Relaxed structures: AgInTe2

In AgInTe2, one Ag atom in 8 was replaced by Gd or Er. All runs used one cell of 32 atoms, in which the atoms and the lattice relaxed.

AgInTe2 (I-42d), relaxed in PBEsol (our DFT code):
{"group": "I-42d", "cell": {"a": 6.475, "c": 12.621}, "sites": [["Ag", "4a", 0, 0, 0], ["In", "4b", 0, 0, 0.5], ["Te", "8d", 0.2426, 0.25, 0.125]]}

Gd substituting for Ag in AgInTe2 (I-42d), 1 in 8, spin-polarized, relaxed in PBEsol (our DFT code):
{"group": "I-4", "cell": {"a": 9.259, "c": 25.534}, "sites": [["Ag", "2a", 0, 0, 0], ["Ag", "2c", 0, 0.5, 0.25], ["Ag", "2d", 0, 0.5, 0.75], ["Ag", "8g", 0.2434, 0.7475, 0.1257], ["Gd", "2b", 0, 0, 0.5], ["In", "4e", 0, 0, 0.2507], ["In", "4f", 0, 0.5, 0.004], ["In", "8g", 0.2388, 0.2466, 0.1302], ["Te", "8g", 0.0002, 0.7384, 0.5687], ["Te", "8g", 0.0037, 0.76, 0.0631], ["Te", "8g", 0.0063, 0.2548, 0.3115], ["Te", "8g", 0.0106, 0.2536, 0.8106]]}

Gd substituting for Ag in AgInTe2 (I-42d), 1 in 8, spin-polarized, relaxed in r2SCAN (VASP):
{"group": "I-4", "cell": {"a": 9.342, "c": 25.852}, "sites": [["Ag", "2a", 0, 0, 0], ["Ag", "2c", 0, 0.5, 0.25], ["Ag", "2d", 0, 0.5, 0.75], ["Ag", "8g", 0.2364, 0.7478, 0.1264], ["Gd", "2b", 0, 0, 0.5], ["In", "4e", 0, 0, 0.2507], ["In", "4f", 0, 0.5, 0.5003], ["In", "8g", 0.2397, 0.2484, 0.1296], ["Te", "8g", 0.0013, 0.2466, 0.0619], ["Te", "8g", 0.0016, 0.7451, 0.5695], ["Te", "8g", 0.0037, 0.2527, 0.3113], ["Te", "8g", 0.0069, 0.2506, 0.811]]}
